Crystal record: Nb4B2SnSb (P-6m2)

This crystal was modelled from Nb4B2SnAs (P-6m2) by replacing As by Sb.

Structure relaxed by r2SCAN in our DFT code. Also run on that structure: the hybrid HSE06 (our DFT code). Relaxed separately: PBEsol (our DFT code).

Computing times, on virtual CPUs of a shared AMD EPYC server
Method | k-points | One run
r2SCAN (our DFT code) | 13×13×3 | 55 s on 1 CPU
PBEsol (our DFT code) | 13×13×3 | 29 s on 1 CPU
TM (VASP) | 13×13×3 | not given
rSCAN (VASP) | 13×13×3 | not given
HSE06 (our DFT code) | 11×11×3 | 49 s on 6 CPUs
HISS (our DFT code) | 11×11×3 | 49 s on 6 CPUs
One run is the wall time to compute the 8-atom cell from scratch, at fixed geometry with those k-points, plus any analysis of its bands, orbitals and charges, which differs between methods.

The resistivity is only the part that phonons cause in a perfect, ordered crystal, by the Boltzmann equation with harmonic phonons and no thermal expansion. In tests, half of 74 compounds measured 1.1 to 2 times r2SCAN's value, or 1.2 to 2.1 times PBEsol's, in part from their defects. A quarter measured more, carbides often several times as much, and a few about a third less than was computed. The mean over directions is the inverse of the mean conductivity, and is near a polycrystal's value. HSE06 tends to make a metal's bands too wide and its moments too large, so a GGA is often nearer to measurement. The density of states is a broadened average over interpolated bands, and can be 20% or more from the value at the Fermi level itself.

{"space_group": "P-6m2 (No. 187)", "abc_angstrom": [3.378, 3.378, 13.354], "angles": [90, 90, 120], "sites": [["B", "2h", 0.3333, 0.6667, 0.2545], ["Sb", "1b", 0, 0, 0.5], ["Nb", "2i", 0.6667, 0.3333, 0.3438], ["Nb", "2g", 0, 0, 0.1668], ["Sn", "1e", 0.6667, 0.3333, 0]]}

Property | Method and value
Formation energy (eV/atom) | r2SCAN gives −0.503, PBEsol gives −0.502
Volume per atom (Å³) | r2SCAN gives 16.49, PBEsol gives 16.09
Resistivity from phonons at 300 K (mean over directions), in μΩ cm | r2SCAN gives 24.1, PBEsol gives 21.8
Bulk modulus (GPa) | PBEsol gives 168
Density of states at E_F (states/eV per atom) | r2SCAN gives 0.31, HSE06 gives 0.24, PBEsol gives 0.34

It has no band gap in r2SCAN, and the states at the Fermi level are mainly Nb d. It has none in HSE06 or HISS either.

At 0 K, r2SCAN finds no imaginary vibration in a supercell of 400 atoms.